Tetragonal SmLuSi from first principles

SmLuSi was derived from SmScSi (I4/mmm) by replacing Sc by Lu.

How was it computed?
VASP relaxed the cell in PBEsol, with PBE PAW potentials (Si, Sm, Lu), a 500 eV cutoff, Gaussian smearing of 0.1 eV. That geometry also served for r2SCAN (VASP). A copy was also relaxed with the machine-learned potential SevenNet-l3i5.

Computing times, on virtual CPUs of a shared Intel Xeon server
Method | k-points | One run
PBEsol (VASP) | 9×9×9 | 12 min on 16 CPUs
r2SCAN (VASP) | 9×9×9 | 31 min on 12 CPUs
SevenNet-l3i5 | n/a | under 1 s on 1 CPU
One run is the wall time to compute the 6-atom cell from scratch, at fixed geometry with those k-points, plus any analysis of its bands, orbitals and charges, which differs between methods.

PBEsol: Without U the 4f levels lie too near the Fermi level. r2SCAN: Without U the 4f levels lie too near the Fermi level. The density of states is a broadened average over interpolated bands, and can be 20% or more from the value at the Fermi level itself. The spins were started parallel, and another order may lie lower.

Where are the atoms?
data_SmLuSi
_symmetry_space_group_name_H-M 'I4/mmm'
_symmetry_Int_Tables_number 139
_cell_length_a 4.369
_cell_length_b 4.369
_cell_length_c 15.795
_cell_angle_alpha 90
_cell_angle_beta 90
_cell_angle_gamma 90
loop_
_atom_site_label
_atom_site_fract_x
_atom_site_fract_y
_atom_site_fract_z
Si1 0 0 0.3752
Lu1 0 0.5 0
Sm1 0 0 0.1784

What does the calculation predict?
Property | PBEsol | SevenNet-l3i5 | r2SCAN
Formation energy (eV/atom) | −0.526 | −0.563 | n/a
Spin moment per atom (μB) | 2.00 | n/a | 2.03
Volume per atom (Å³) | 25.12 | 25.61 | n/a
Bulk modulus (GPa) | n/a | 70 | n/a
Density of states at E_F (states/eV per atom) | 4.22 | n/a | 1.55

It has no band gap in PBEsol, and the states at the Fermi level are mainly Sm f.

What is known of its stability?
At 0 K, SevenNet-l3i5 finds no imaginary vibration in a supercell of 24 atoms.